Relaxed structures: BaZnO2

Biaxial strain was applied to BaZnO2 in the (10-10) plane. Positive strain is tensile. The atoms and the rest of the lattice relaxed, so that the only stress is the imposed one.

BaZnO2 (P3121), -0.8% biaxial strain in the (10-10) plane, relaxed in HSE06 (VASP):
{"group": "C2", "cell": {"a": 10.295, "b": 5.848, "c": 6.677, "beta": 90.03}, "sites": [["Ba", "2b", 0, 0.6567, 0.5], ["Ba", "4c", 0.172, 0.1741, 0.8337], ["O", "4c", 0.0614, 0.3584, 0.2107], ["O", "4c", 0.1493, 0.7273, 0.8774], ["O", "4c", 0.209, 0.9106, 0.4558], ["Zn", "2a", 0, 0.5837, 0], ["Zn", "4c", 0.209, 0.2095, 0.3334]]}

BaZnO2 (P3121), -0.8% biaxial strain in the (10-10) plane, relaxed in PBEsol (VASP):
{"group": "C2", "cell": {"a": 10.22, "b": 5.803, "c": 6.629, "beta": 90.01}, "sites": [["Ba", "2b", 0, 0.6564, 0.5], ["Ba", "4c", 0.1721, 0.1743, 0.8336], ["O", "4c", 0.0606, 0.3584, 0.2107], ["O", "4c", 0.1498, 0.7282, 0.8776], ["O", "4c", 0.2086, 0.9095, 0.456], ["Zn", "2a", 0, 0.5862, 0], ["Zn", "4c", 0.2079, 0.2084, 0.3333]]}

BaZnO2 (P3121), -0.8% biaxial strain in the (10-10) plane, relaxed in r2SCAN (VASP):
{"group": "C2", "cell": {"a": 10.281, "b": 5.838, "c": 6.683, "beta": 90.04}, "sites": [["Ba", "2b", 0, 0.6564, 0.5], ["Ba", "4c", 0.1721, 0.1743, 0.8335], ["O", "4c", 0.0631, 0.359, 0.2086], ["O", "4c", 0.1488, 0.7243, 0.8754], ["O", "4c", 0.2101, 0.9128, 0.4581], ["Zn", "2a", 0, 0.5851, 0], ["Zn", "4c", 0.2085, 0.2089, 0.3332]]}

BaZnO2 (P3121), -1.6% biaxial strain in the (10-10) plane, relaxed in HSE06 (VASP):
{"group": "C2", "cell": {"a": 10.376, "b": 5.801, "c": 6.624, "beta": 90.03}, "sites": [["Ba", "2b", 0, 0.6591, 0.5], ["Ba", "4c", 0.1712, 0.1755, 0.8338], ["O", "4c", 0.0615, 0.3571, 0.2113], ["O", "4c", 0.1493, 0.7261, 0.878], ["O", "4c", 0.2077, 0.9094, 0.4555], ["Zn", "2a", 0, 0.5847, 0], ["Zn", "4c", 0.2093, 0.2102, 0.3333]]}

BaZnO2 (P3121), -1.6% biaxial strain in the (10-10) plane, relaxed in PBEsol (VASP):
{"group": "C2", "cell": {"a": 10.309, "b": 5.757, "c": 6.575, "beta": 90.04}, "sites": [["Ba", "2b", 0, 0.6587, 0.5], ["Ba", "4c", 0.1712, 0.1758, 0.8338], ["O", "4c", 0.0607, 0.3568, 0.2112], ["O", "4c", 0.1498, 0.7267, 0.8782], ["O", "4c", 0.2072, 0.9082, 0.4556], ["Zn", "2a", 0, 0.5873, 0], ["Zn", "4c", 0.2082, 0.2095, 0.3333]]}

BaZnO2 (P3121), -1.6% biaxial strain in the (10-10) plane, relaxed in r2SCAN (VASP):
{"group": "C2", "cell": {"a": 10.372, "b": 5.791, "c": 6.629, "beta": 90.06}, "sites": [["Ba", "2b", 0, 0.6588, 0.5], ["Ba", "4c", 0.1713, 0.1756, 0.8337], ["O", "4c", 0.0632, 0.3577, 0.2092], ["O", "4c", 0.1489, 0.7227, 0.8761], ["O", "4c", 0.2086, 0.9114, 0.4575], ["Zn", "2a", 0, 0.5861, 0], ["Zn", "4c", 0.209, 0.21, 0.3332]]}

BaZnO2 (P3121), -2.4% biaxial strain in the (10-10) plane, relaxed in HSE06 (VASP):
{"group": "C2", "cell": {"a": 10.464, "b": 5.753, "c": 6.57, "beta": 90.05}, "sites": [["Ba", "2b", 0, 0.6615, 0.5], ["Ba", "4c", 0.1704, 0.1769, 0.8338], ["O", "4c", 0.0616, 0.3557, 0.212], ["O", "4c", 0.1494, 0.7246, 0.8787], ["O", "4c", 0.2064, 0.9083, 0.4552], ["Zn", "2a", 0, 0.5856, 0], ["Zn", "4c", 0.2096, 0.2111, 0.3331]]}

BaZnO2 (P3121), -2.4% biaxial strain in the (10-10) plane, relaxed in PBEsol (VASP):
{"group": "C2", "cell": {"a": 10.402, "b": 5.71, "c": 6.522, "beta": 90.04}, "sites": [["Ba", "2b", 0, 0.661, 0.5], ["Ba", "4c", 0.1704, 0.1772, 0.8337], ["O", "4c", 0.0608, 0.3553, 0.2119], ["O", "4c", 0.15, 0.7249, 0.879], ["O", "4c", 0.2058, 0.9073, 0.4554], ["Zn", "2a", 0, 0.5883, 0], ["Zn", "4c", 0.2086, 0.2106, 0.333]]}

BaZnO2 (P3121), -2.4% biaxial strain in the (10-10) plane, relaxed in r2SCAN (VASP):
{"group": "C2", "cell": {"a": 10.461, "b": 5.743, "c": 6.575, "beta": 90.07}, "sites": [["Ba", "2b", 0, 0.6615, 0.5], ["Ba", "4c", 0.1704, 0.177, 0.8337], ["O", "4c", 0.0631, 0.3565, 0.21], ["O", "4c", 0.1491, 0.7212, 0.8769], ["O", "4c", 0.2073, 0.9102, 0.4574], ["Zn", "2a", 0, 0.5872, 0], ["Zn", "4c", 0.2092, 0.2107, 0.333]]}

BaZnO2 (P3121), -2.4% biaxial strain in the (10-10) plane, other dimensions held, relaxed in HSE06 (VASP):
{"group": "C2", "cell": {"a": 10.21, "b": 5.753, "c": 6.57, "beta": 90.0}, "sites": [["Ba", "2a", 0, 0.3416, 0], ["Ba", "4c", 0.1712, 0.8255, 0.6664], ["O", "4c", 0.0603, 0.6425, 0.2887], ["O", "4c", 0.1499, 0.2718, 0.6218], ["O", "4c", 0.2077, 0.0914, 0.0444], ["Zn", "2b", 0, 0.4136, 0.5], ["Zn", "4c", 0.2081, 0.7911, 0.1669]]}

BaZnO2 (P3121), -2.4% biaxial strain in the (10-10) plane, other dimensions held, relaxed in PBEsol (VASP):
{"group": "C2", "cell": {"a": 10.133, "b": 5.71, "c": 6.522, "beta": 90.0}, "sites": [["Ba", "2a", 0, 0.3422, 0], ["Ba", "4c", 0.1713, 0.8254, 0.6665], ["O", "4c", 0.0595, 0.6423, 0.2892], ["O", "4c", 0.1505, 0.2712, 0.622], ["O", "4c", 0.2074, 0.0926, 0.0441], ["Zn", "2b", 0, 0.4103, 0.5], ["Zn", "4c", 0.2068, 0.7922, 0.1668]]}

BaZnO2 (P3121), -2.4% biaxial strain in the (10-10) plane, other dimensions held, relaxed in r2SCAN (VASP):
{"group": "C2", "cell": {"a": 10.193, "b": 5.743, "c": 6.575, "beta": 90.0}, "sites": [["Ba", "2a", 0, 0.3416, 0], ["Ba", "4c", 0.1712, 0.8255, 0.6666], ["O", "4c", 0.0617, 0.6412, 0.291], ["O", "4c", 0.1498, 0.2748, 0.6238], ["O", "4c", 0.209, 0.0898, 0.042], ["Zn", "2b", 0, 0.4111, 0.5], ["Zn", "4c", 0.2071, 0.7923, 0.1671]]}
